Monoclinic CrMnV2O8 from first principles

The starting structure is that of CrVO4 (C2/m), with the Cr on one of its sites replaced by Mn.

VASP relaxed the atoms and the lattice in PBE+U, with PBE PAW potentials (O, V_pv, Cr_pv, Mn_pv), a 520 eV cutoff, Gaussian smearing of 0.05 eV, U = 3.25 eV on V d, U = 3.7 eV on Cr d, U = 3.9 eV on Mn d and 4×4×4 k-points along the computed cell's own vectors. r2SCAN was run once at that geometry, with no U, from the same starting spins. Its potential for Cr has the 3p shell in the core. The spins are collinear and spin–orbit coupling is left out, so no moment has an orbital part. An atom's moment is the part within a sphere round it, so the atoms' moments needn't add up to the cell's. In a test, such moments on V to Ni lay typically 0.2 to 0.4 μB from measured ordered moments. In a test, a search of spin orders like the one below ended with antiparallel spins for three in four known antiferromagnets, and with parallel ones for seven in eight ferromagnets.

Computing times, on virtual CPUs of a shared server
Method | k-points | Work | Runs | Total CPU time
PBE+U (VASP) | 4×4×4 | 1 cell of 24 atoms, relaxed | 4 | 3.6 h
r2SCAN (VASP) | 4×4×4 | 1 cell of 24 atoms, fixed geometry | 1 | 1.7 h
A total includes any relaxation, mostly from another method's geometry, and further runs for band edges, spin states, other properties or references, whose cells and meshes can differ.

The PBE+U formation energy is against the pure elements, each relaxed by the same method but with no U on V, Cr or Mn. It includes the fitted corrections of Wang et al. (2021) that the Materials Project uses: −0.687 eV for each O, −1.700 eV for each V, −1.999 eV for each Cr and −1.668 eV for each Mn. In a test on known compounds, such values lay typically 0.05 eV per atom from measured enthalpies, and over 0.18 in one case of ten. It doesn't show whether the crystal is stable against other compounds.

The crystal is monoclinic, C2/m (No. 12), with a = 9.953 Å, b = 8.902 Å, c = 7.101 Å, β = 107.6°. These and the sites are of the conventional cell, and the computed one has 24 atoms.

Element | Site | Position | Spin moment in PBE+U (μB) | Spin moment in r2SCAN (μB)
O | 8j | 0.1359, 0.3382, 0.0263 | −0.03 | −0.02
O | 8j | 0.0538, 0.1537, 0.3015 | −0.07 | −0.05
O | 4i | 0.1356, 0, 0.0295 | 0.00 | 0.02
O | 4i | 0.1964, 0, 0.6480 | 0.02 | 0.04
O | 8j | 0.3576, 0.1489, 0.3869 | −0.06 | −0.04
V | 4i | 0.7279, 0, 0.1000 | 0.17 | 0.19
V | 4h | 0, 0.2429, 1/2 | 0.18 | 0.20
Cr | 4g | 0, 0.1778, 0 | 2.89 | 2.80
Mn | 4i | 0.2090, 0, 0.3636 | 3.86 | 3.72

Net spin moment of the 24-atom cell: PBE+U gives 14.00 μB, r2SCAN gives 13.98 μB
Formation energy: PBE+U gives −2.251 eV/atom
Volume: PBE+U gives 12.49 Å³ per atom

In PBE+U the state given has parallel spins, and a gap at the computed k-points. Its spins started with sizes of 3 μB on V, 4 μB on Cr and 5 μB on Mn. The crystal was first relaxed from a start with parallel spins, and two other patterns of signs were then tried at that geometry. The first state is the one given. The nearest other had antiparallel spins that don't cancel, with a net moment of 6.00 μB for this cell, and lay 8 meV per atom of Cr or Mn above it. So small a difference leaves the true order open. The relaxation kept the symmetry of the atoms and their starting spins. Any distortions of under 0.02 Å were then averaged out.